Computed properties of RuCuHg2 (P4/mmm)

RuCuHg2 was derived from CoCuHg2 (Pmmm; itself made from NiZn by substitution) by replacing Co by Ru.

PBE: plane-wave DFT (Quantum ESPRESSO), gave the structure

Computing times, on virtual CPUs of a shared server
Method | k-points | One run
PBE (Quantum ESPRESSO) | 12×12×5 | 1.7 min on 4 CPUs
One run is the wall time to compute the 4-atom cell from scratch, at fixed geometry with those k-points, plus any analysis of its bands, orbitals and charges, which differs between methods.

A machine-learned potential finds that this structure, once disturbed, distorts and gains at least 38 meV per atom. The density of states is a broadened average over interpolated bands, and can be 20% or more from the value at the Fermi level itself. The Fermi velocity is from interpolated bands, which at times puts it 10 to 20% too low. Bulk RuCuHg2 was computed with parallel spins. At its relaxed geometry under PBE, the lower of two antiparallel starts ends within 15 meV per magnetic atom, so the true order is left open.

The crystal is tetragonal, P4/mmm (No. 123), with a = 3.047 Å, c = 7.300 Å. Its sites are Ru 1a (0, 0, 0); Cu 1b (0, 0, 1/2); Hg 2h (1/2, 1/2, 0.258).

In PBE it is unstable against its elements.

Property | PBE
Formation energy (eV/atom) | 0.446
Spin moment per atom (μB) | 0.27
Volume per atom (Å³) | 16.95
Density of states at E_F (states/eV per atom) | 0.71
Mean Fermi velocity (10⁵ m/s) | 4.0

It has no band gap in PBE, and the states at the Fermi level are mainly Ru d. The machine-learned potential MACE-MPA-0 has no result, as it relaxes the parent to another structure.